Relaxed structures: Zn4Sn3SiP8

Biaxial strain was applied to Zn4Sn3SiP8 in the (001) plane. Positive strain is tensile. Indices refer to the conventional cell of the ordered crystal (C2). On the tetragonal axes of the simpler crystal in which Si and Sn aren't told apart, (001) is of the type {110}. The atoms and the rest of the lattice relaxed, so that the only stress is the imposed one.

Zn4Sn3SiP8 (C2), -1.2% biaxial strain in the (001) plane, relaxed in HSE06 (VASP):
{"group": "C2", "cell": {"a": 7.82, "b": 10.989, "c": 7.977, "beta": 90.01}, "sites": [["P", "4c", 0.0079, 0.383, 0.2625], ["P", "4c", 0.0116, 0.8766, 0.7401], ["P", "4c", 0.2398, 0.6139, 0.5093], ["P", "4c", 0.2422, 0.6297, 0.9909], ["Si", "2b", 0, 0.498, 0.5], ["Sn", "2a", 0, 0.9998, 0], ["Sn", "4c", 0.248, 0.749, 0.2569], ["Zn", "2a", 0, 0.4994, 0], ["Zn", "2b", 0, 0.0004, 0.5], ["Zn", "4c", 0.2481, 0.249, 0.2567]]}

Zn4Sn3SiP8 (C2), -1.2% biaxial strain in the (001) plane, relaxed in PBEsol (VASP):
{"group": "C2", "cell": {"a": 7.763, "b": 10.937, "c": 7.924, "beta": 90.01}, "sites": [["P", "4c", 0.0108, 0.3834, 0.2595], ["P", "4c", 0.0148, 0.8767, 0.7371], ["P", "4c", 0.2389, 0.6295, 0.9874], ["P", "4c", 0.2426, 0.6139, 0.512], ["Si", "2b", 0, 0.4981, 0.5], ["Sn", "2a", 0, 0.9997, 0], ["Sn", "4c", 0.248, 0.7491, 0.2563], ["Zn", "2a", 0, 0.4986, 0], ["Zn", "2b", 0, 0.0009, 0.5], ["Zn", "4c", 0.2474, 0.2489, 0.257]]}

Zn4Sn3SiP8 (C2), -1.2% biaxial strain in the (001) plane, relaxed in r2SCAN (VASP):
{"group": "C2", "cell": {"a": 7.794, "b": 10.973, "c": 7.952, "beta": 90.0}, "sites": [["P", "4c", 0.0095, 0.6166, 0.7391], ["P", "4c", 0.0139, 0.1236, 0.2618], ["P", "4c", 0.2408, 0.3704, 0.0112], ["P", "4c", 0.2414, 0.3863, 0.4891], ["Si", "2b", 0, 0.5019, 0.5], ["Sn", "2a", 0, 0.0006, 0], ["Sn", "4c", 0.2479, 0.2509, 0.7433], ["Zn", "2a", 0, 0.5001, 0], ["Zn", "2b", 0, 0.9994, 0.5], ["Zn", "4c", 0.2471, 0.7512, 0.7429]]}

Zn4Sn3SiP8 (C2), +1.2% biaxial strain in the (001) plane, relaxed in HSE06 (VASP):
{"group": "C2", "cell": {"a": 8.01, "b": 11.256, "c": 7.867, "beta": 90.01}, "sites": [["P", "4c", 0.0072, 0.1183, 0.2377], ["P", "4c", 0.0106, 0.6249, 0.7596], ["P", "4c", 0.2389, 0.8874, 0.9908], ["P", "4c", 0.2431, 0.8719, 0.5089], ["Si", "2a", 0, 0.0011, 0], ["Sn", "2b", 0, 0.4982, 0.5], ["Sn", "4c", 0.2478, 0.7493, 0.2427], ["Zn", "2a", 0, 0.4989, 0], ["Zn", "2b", 0, 0.9992, 0.5], ["Zn", "4c", 0.2491, 0.2496, 0.2434]]}

Zn4Sn3SiP8 (C2), +1.2% biaxial strain in the (001) plane, relaxed in PBEsol (VASP):
{"group": "C2", "cell": {"a": 7.951, "b": 11.203, "c": 7.809, "beta": 90.03}, "sites": [["P", "4c", 0.0105, 0.1182, 0.2407], ["P", "4c", 0.0138, 0.6249, 0.7628], ["P", "4c", 0.2398, 0.8721, 0.5125], ["P", "4c", 0.2418, 0.8875, 0.9882], ["Si", "2a", 0, 0.001, 0], ["Sn", "2b", 0, 0.4983, 0.5], ["Sn", "4c", 0.2478, 0.7493, 0.2434], ["Zn", "2a", 0, 0.4982, 0], ["Zn", "2b", 0, 0.9995, 0.5], ["Zn", "4c", 0.2485, 0.2495, 0.2428]]}

Zn4Sn3SiP8 (C2), +1.2% biaxial strain in the (001) plane, relaxed in r2SCAN (VASP):
{"group": "C2", "cell": {"a": 7.983, "b": 11.24, "c": 7.845, "beta": 90.01}, "sites": [["P", "4c", 0.0093, 0.1181, 0.2392], ["P", "4c", 0.0126, 0.6249, 0.7612], ["P", "4c", 0.2405, 0.8874, 0.9889], ["P", "4c", 0.2412, 0.8719, 0.5106], ["Si", "2a", 0, 0.0009, 0], ["Sn", "2b", 0, 0.4981, 0.5], ["Sn", "4c", 0.2479, 0.7492, 0.2427], ["Zn", "2a", 0, 0.4991, 0], ["Zn", "2b", 0, 0.9994, 0.5], ["Zn", "4c", 0.2489, 0.2497, 0.2438]]}

Zn4Sn3SiP8 (C2), +2.4% biaxial strain in the (001) plane, relaxed in HSE06 (VASP):
{"group": "C2", "cell": {"a": 8.105, "b": 11.39, "c": 7.822, "beta": 90.02}, "sites": [["P", "4c", 0.0068, 0.1187, 0.2378], ["P", "4c", 0.01, 0.6254, 0.7593], ["P", "4c", 0.2383, 0.8878, 0.991], ["P", "4c", 0.2436, 0.8724, 0.5088], ["Si", "2a", 0, 0.0007, 0], ["Sn", "2b", 0, 0.4973, 0.5], ["Sn", "4c", 0.2476, 0.7486, 0.2426], ["Zn", "2a", 0, 0.4989, 0], ["Zn", "2b", 0, 0.9987, 0.5], ["Zn", "4c", 0.2495, 0.2492, 0.2435]]}

Zn4Sn3SiP8 (C2), +2.4% biaxial strain in the (001) plane, relaxed in PBEsol (VASP):
{"group": "C2", "cell": {"a": 8.046, "b": 11.335, "c": 7.76, "beta": 90.04}, "sites": [["P", "4c", 0.0101, 0.1187, 0.2408], ["P", "4c", 0.0134, 0.6255, 0.7625], ["P", "4c", 0.2402, 0.8727, 0.5123], ["P", "4c", 0.2413, 0.8881, 0.9881], ["Si", "2a", 0, 0.0006, 0], ["Sn", "2b", 0, 0.4973, 0.5], ["Sn", "4c", 0.2476, 0.7486, 0.2431], ["Zn", "2a", 0, 0.4981, 0], ["Zn", "2b", 0, 0.999, 0.5], ["Zn", "4c", 0.2489, 0.2489, 0.2431]]}

Zn4Sn3SiP8 (C2), +2.4% biaxial strain in the (001) plane, relaxed in r2SCAN (VASP):
{"group": "C2", "cell": {"a": 8.078, "b": 11.373, "c": 7.798, "beta": 90.04}, "sites": [["P", "4c", 0.009, 0.1184, 0.2392], ["P", "4c", 0.0122, 0.6255, 0.7608], ["P", "4c", 0.2401, 0.888, 0.9897], ["P", "4c", 0.2416, 0.8724, 0.5109], ["Si", "2a", 0, 0.0004, 0], ["Sn", "2b", 0, 0.497, 0.5], ["Sn", "4c", 0.2476, 0.7484, 0.2431], ["Zn", "2a", 0, 0.4994, 0], ["Zn", "2b", 0, 0.999, 0.5], ["Zn", "4c", 0.2492, 0.2494, 0.2429]]}

Zn4Sn3SiP8 (C2), +2.4% biaxial strain in the (001) plane, other dimensions held, relaxed in HSE06 (VASP):
{"group": "C2", "cell": {"a": 8.105, "b": 11.39, "c": 7.919, "beta": 90.0}, "sites": [["P", "4c", 0.0066, 0.1183, 0.2371], ["P", "4c", 0.0098, 0.625, 0.7588], ["P", "4c", 0.2382, 0.8874, 0.9913], ["P", "4c", 0.2439, 0.8719, 0.5082], ["Si", "2a", 0, 0.0009, 0], ["Sn", "2b", 0, 0.4978, 0.5], ["Sn", "4c", 0.2478, 0.7491, 0.2425], ["Zn", "2a", 0, 0.4997, 0], ["Zn", "2b", 0, 0.9986, 0.5], ["Zn", "4c", 0.2497, 0.2496, 0.2437]]}

Zn4Sn3SiP8 (C2), +2.4% biaxial strain in the (001) plane, other dimensions held, relaxed in PBEsol (VASP):
{"group": "C2", "cell": {"a": 8.046, "b": 11.335, "c": 7.863, "beta": 90.01}, "sites": [["P", "4c", 0.01, 0.1182, 0.2402], ["P", "4c", 0.0131, 0.6251, 0.762], ["P", "4c", 0.2406, 0.8721, 0.512], ["P", "4c", 0.2413, 0.8876, 0.9886], ["Si", "2a", 0, 0.0009, 0], ["Sn", "2b", 0, 0.4979, 0.5], ["Sn", "4c", 0.2478, 0.7491, 0.2433], ["Zn", "2a", 0, 0.499, 0], ["Zn", "2b", 0, 0.9989, 0.5], ["Zn", "4c", 0.2492, 0.2495, 0.243]]}

Zn4Sn3SiP8 (C2), +2.4% biaxial strain in the (001) plane, other dimensions held, relaxed in r2SCAN (VASP):
{"group": "C2", "cell": {"a": 8.078, "b": 11.373, "c": 7.895, "beta": 90.01}, "sites": [["P", "4c", 0.0089, 0.1181, 0.2386], ["P", "4c", 0.0119, 0.6251, 0.7605], ["P", "4c", 0.24, 0.8875, 0.9898], ["P", "4c", 0.2419, 0.8719, 0.5103], ["Si", "2a", 0, 0.0007, 0], ["Sn", "2b", 0, 0.4977, 0.5], ["Sn", "4c", 0.2478, 0.7489, 0.2429], ["Zn", "2a", 0, 0.5, 0], ["Zn", "2b", 0, 0.9989, 0.5], ["Zn", "4c", 0.2496, 0.2499, 0.2433]]}
